Relaxed structures: WMoS2Se2

In WMoS2Se2, one W atom in 4 was replaced by Nb or Bi. All runs used one cell of 24 atoms, in which the atoms and the lattice relaxed.

WMoS2Se2 (P3m1), relaxed in PBE+D3(BJ) (GPAW):
{"group": "P3m1", "cell": {"a": 3.219, "c": 12.507}, "sites": [["Mo", "1a", 0, 0, 0.7369], ["S", "1b", "1/3", "2/3", 0.3861], ["S", "1c", "2/3", "1/3", 0.6148], ["Se", "1b", "1/3", "2/3", 0.1259], ["Se", "1c", "2/3", "1/3", 0.8732], ["W", "1a", 0, 0, 0.2631]]}

Nb substituting for W in WMoS2Se2 (P3m1), 1 in 4, relaxed in PBE+D3(BJ) (GPAW):
{"group": "P3m1", "cell": {"a": 6.49, "c": 12.231}, "sites": [["Mo", "1a", 0, 0, 0.7334], ["Mo", "3d", 0.0002, 0.5001, 0.7334], ["Nb", "1a", 0, 0, 0.2671], ["S", "1b", "1/3", "2/3", 0.61], ["S", "1c", "2/3", "1/3", 0.3892], ["S", "3d", 0.1689, 0.3378, 0.3914], ["S", "3d", 0.3334, 0.1667, 0.61], ["Se", "1b", "1/3", "2/3", 0.8723], ["Se", "1c", "2/3", "1/3", 0.1282], ["Se", "3d", 0.1685, 0.3369, 0.1257], ["Se", "3d", 0.3334, 0.1667, 0.8724], ["W", "3d", 0.002, 0.501, 0.267]]}

Bi substituting for W in WMoS2Se2 (P3m1), 1 in 4, relaxed in PBE+D3(BJ) (GPAW):
{"group": "P3m1", "cell": {"a": 6.652, "c": 12.222}, "sites": [["Bi", "1a", 0, 0, 0.2711], ["Mo", "1a", 0, 0, 0.7361], ["Mo", "3d", 0.0002, 0.5001, 0.7362], ["S", "1b", "1/3", "2/3", 0.6147], ["S", "1c", "2/3", "1/3", 0.3805], ["S", "3d", 0.184, 0.3679, 0.3944], ["S", "3d", 0.3336, 0.1668, 0.6142], ["Se", "1b", "1/3", "2/3", 0.8727], ["Se", "1c", "2/3", "1/3", 0.1285], ["Se", "3d", 0.1783, 0.3566, 0.1186], ["Se", "3d", 0.3333, 0.1667, 0.8728], ["W", "3d", 0.0116, 0.5058, 0.2626]]}
